Relaxed structures: Cu3Zn

Films of Cu3Zn with (11-20) faces were cut to different thicknesses. Each has the bulk's composition, and bare surfaces. Indices refer to the conventional cell of the ordered crystal (R-3m). On the cubic axes of the simpler crystal in which Cu and Zn aren't told apart, (11-20) is of the type {110}. The in-plane lattice was held at the bulk's, and all atoms relaxed.

Cu3Zn (R-3m), relaxed in LDA (VASP):
{"group": "R-3m", "cell": {"a": 2.541, "c": 24.564}, "sites": [["Cu", "3b", 0, 0, 0.5], ["Cu", "6c", 0, 0, 0.2484], ["Zn", "3a", 0, 0, 0]]}

The (11-20) surface of Cu3Zn (R-3m), 3.8 Å film, relaxed in LDA (VASP):
12
Lattice="8.3178 -0.0004 0 -0.7763 4.3329 0 0 0 15.5414" pbc="T T F"
Zn -0.388 2.166 6.47
Cu 4.159 0 6.607
Cu 1.915 1.099 6.599
Cu 5.627 3.233 6.599
Zn 0 0 7.771
Cu 6.031 1.079 7.771
Cu 3.771 2.166 7.771
Cu 1.511 3.253 7.771
Cu 4.159 0 8.934
Cu 1.915 1.099 8.942
Cu 5.627 3.233 8.942
Zn -0.388 2.166 9.071

The (11-20) surface of Cu3Zn (R-3m), 5.1 Å film, relaxed in LDA (VASP):
16
Lattice="8.3178 -0.0004 0 -0.7763 4.3329 0 0 0 16.8121" pbc="T T F"
Zn -0.388 2.166 6.449
Cu 4.159 0 6.668
Cu 1.917 1.092 6.656
Cu 5.624 3.24 6.656
Zn 0 0 7.615
Cu 6.049 1.096 7.699
Cu 3.771 2.166 7.74
Cu 1.492 3.237 7.699
Cu 4.159 0 9.072
Cu 1.881 1.07 9.113
Cu 5.661 3.262 9.113
Zn -0.388 2.166 9.197
Cu 3.771 2.166 10.144
Cu 6.012 1.074 10.156
Cu 1.529 3.259 10.156
Zn 0 0 10.363

The (11-20) surface of Cu3Zn (R-3m), 6.4 Å film, relaxed in LDA (VASP):
20
Lattice="8.3178 -0.0004 0 -0.7763 4.3329 0 0 0 18.0827" pbc="T T F"
Zn -0.388 2.166 6.373
Cu 1.925 1.106 6.628
Cu 5.616 3.227 6.628
Cu 4.159 0 6.667
Zn 0 0 7.624
Cu 6.038 1.091 7.739
Cu 1.504 3.241 7.739
Cu 3.771 2.166 7.776
Cu 4.159 0 9.041
Cu 1.888 1.065 9.041
Zn -0.388 2.166 9.041
Cu 5.654 3.268 9.041
Cu 6.038 1.091 10.343
Cu 3.771 2.166 10.307
Cu 1.504 3.241 10.343
Zn 0 0 10.459
Cu 4.159 0 11.416
Cu 1.925 1.106 11.455
Cu 5.616 3.227 11.455
Zn -0.388 2.166 11.71

The (11-20) surface of Cu3Zn (R-3m), 7.6 Å film, relaxed in LDA (VASP):
24
Lattice="8.3178 -0.0004 0 -0.7763 4.3329 0 0 0 19.3534" pbc="T T F"
Zn -0.388 2.166 6.428
Cu 1.934 1.111 6.649
Cu 5.608 3.222 6.649
Cu 4.159 0 6.683
Zn 0 0 7.583
Cu 6.042 1.084 7.735
Cu 1.499 3.248 7.735
Cu 3.771 2.166 7.791
Cu 4.159 0 9.076
Cu 1.902 1.078 9.086
Zn -0.388 2.166 9.074
Cu 5.64 3.254 9.086
Zn 0 0 10.28
Cu 6.028 1.088 10.268
Cu 3.771 2.166 10.277
Cu 1.514 3.245 10.268
Cu 4.159 0 11.562
Cu 1.887 1.082 11.619
Cu 5.654 3.251 11.619
Zn -0.388 2.166 11.771
Cu 5.996 1.055 12.704
Cu 3.771 2.166 12.671
Cu 1.546 3.277 12.704
Zn 0 0 12.925
